Relaxed structures: YAlPAs

The amount of Si in YAlPAs was varied, by putting it in place of one Al atom in cells of 40 and 16 atoms. In each cell the atoms and the lattice relaxed.

YAlPAs (Pmm2), relaxed in rSCAN (GPAW):
{"group": "Pmm2", "cell": {"a": 4.104, "b": 4.183, "c": 6.208}, "sites": [["Al", "1c", 0.5, 0, 0.7572], ["As", "1d", 0.5, 0.5, 0.5373], ["P", "1a", 0, 0, 0.9653], ["Y", "1b", 0, 0.5, 0.2402]]}

Si substituting for Al in YAlPAs (Pmm2), 10% Si, relaxed in r2SCAN (our DFT code):
{"group": "C2", "cell": {"a": 18.277, "b": 12.577, "c": 12.903, "beta": 134.34}, "sites": [["Al", "2a", 0, 0.8283, 0], ["Al", "4c", 0.0966, 0.8279, 0.7938], ["Al", "4c", 0.101, 0.3253, 0.8063], ["Al", "4c", 0.1973, 0.3297, 0.6013], ["Al", "4c", 0.2045, 0.8319, 0.603], ["As", "4c", 0.0492, 0.2189, 0.3989], ["As", "4c", 0.0559, 0.7186, 0.4072], ["As", "4c", 0.1431, 0.2213, 0.1917], ["As", "4c", 0.152, 0.7194, 0.2004], ["As", "4c", 0.2469, 0.7172, 0.9933], ["P", "4c", 0.0481, 0.4291, 0.9067], ["P", "4c", 0.0485, 0.9314, 0.8967], ["P", "4c", 0.1484, 0.4325, 0.7048], ["P", "4c", 0.1503, 0.9327, 0.699], ["P", "4c", 0.2467, 0.4341, 0.5001], ["Si", "2a", 0, 0.3282, 0], ["Y", "2b", 0, 0.0707, 0.5], ["Y", "2b", 0, 0.5704, 0.5], ["Y", "4c", 0.0993, 0.5718, 0.297], ["Y", "4c", 0.1004, 0.0705, 0.3013], ["Y", "4c", 0.1978, 0.0687, 0.0987], ["Y", "4c", 0.201, 0.5704, 0.1002]]}

Si substituting for Al in YAlPAs (Pmm2), 10% Si, relaxed in PBEsol (our DFT code):
{"group": "C2", "cell": {"a": 18.098, "b": 12.57, "c": 12.778, "beta": 134.28}, "sites": [["Al", "2a", 0, 0.8284, 0], ["Al", "4c", 0.0951, 0.8277, 0.791], ["Al", "4c", 0.1019, 0.3249, 0.8091], ["Al", "4c", 0.196, 0.3302, 0.6019], ["Al", "4c", 0.2062, 0.8326, 0.6033], ["As", "4c", 0.0483, 0.2187, 0.3982], ["As", "4c", 0.0577, 0.7176, 0.4093], ["As", "4c", 0.1426, 0.2208, 0.192], ["As", "4c", 0.1529, 0.719, 0.2002], ["As", "4c", 0.2457, 0.7161, 0.9902], ["P", "4c", 0.0476, 0.9318, 0.8949], ["P", "4c", 0.0487, 0.4296, 0.9083], ["P", "4c", 0.1481, 0.4336, 0.7067], ["P", "4c", 0.1501, 0.933, 0.6977], ["P", "4c", 0.2449, 0.4353, 0.4999], ["Si", "2a", 0, 0.328, 0], ["Y", "2b", 0, 0.0706, 0.5], ["Y", "2b", 0, 0.5702, 0.5], ["Y", "4c", 0.0984, 0.5719, 0.295], ["Y", "4c", 0.101, 0.0704, 0.3031], ["Y", "4c", 0.1966, 0.0683, 0.0984], ["Y", "4c", 0.202, 0.57, 0.1005]]}

Si substituting for Al in YAlPAs (Pmm2), 25% Si, relaxed in r2SCAN (our DFT code):
16
Lattice="0 -8.1117 0 -8.2397 0 0 4.1199 -4.0558 -6.3031" pbc="T T T"
Y -2.044 -8.102 -4.786
Y 2.044 -8.102 -4.786
Y -2.044 -4.066 -4.786
Y 2.044 -4.066 -4.786
As -6.135 -6.084 -2.876
As -2.104 -6.084 -2.876
As -6.192 -2.028 -2.925
As -2.047 -2.028 -2.925
Al -4.12 -2.028 -1.568
Si -4.12 -6.084 -1.536
Al 0 -6.084 -1.483
Al 0 -2.028 -1.526
P -4.12 -8.042 -0.276
P -4.12 -4.125 -0.276
P 0 -8.122 -0.204
P 0 -4.046 -0.204

Si substituting for Al in YAlPAs (Pmm2), 25% Si, relaxed in PBEsol (our DFT code):
16
Lattice="0 -8.0424 0 -8.1596 0 0 4.0798 -4.0212 -6.2976" pbc="T T T"
Y -2.023 -8.033 -4.785
Y 2.023 -8.033 -4.785
Y -2.023 -4.03 -4.785
Y 2.023 -4.03 -4.785
As -6.076 -6.032 -2.878
As -2.083 -6.032 -2.878
As -6.129 -2.011 -2.932
As -2.03 -2.011 -2.932
Al -4.08 -2.011 -1.559
Si -4.08 -6.032 -1.534
Al 0 -6.032 -1.472
Al 0 -2.011 -1.525
P -4.08 -7.968 -0.273
P -4.08 -4.096 -0.273
P 0 -8.056 -0.195
P 0 -4.007 -0.195

Si substituting for Al in YAlPAs (Pmm2), 25% Si, relaxed in rSCAN (GPAW):
16
Lattice="0 -8.1061 0 -8.2359 0 0 4.118 -4.0531 -6.2915" pbc="T T T"
Y -2.043 -8.097 -4.779
Y 2.043 -8.097 -4.779
Y -2.043 -4.062 -4.779
Y 2.043 -4.062 -4.779
As -6.135 -6.08 -2.873
As -2.101 -6.08 -2.873
As -6.188 -2.027 -2.922
As -2.048 -2.027 -2.922
Al -4.118 -2.027 -1.563
Si -4.118 -6.08 -1.531
Al 0 -6.08 -1.477
Al 0 -2.027 -1.522
P -4.118 -8.037 -0.273
P -4.118 -4.122 -0.273
P 0 -8.117 -0.201
P 0 -4.043 -0.201
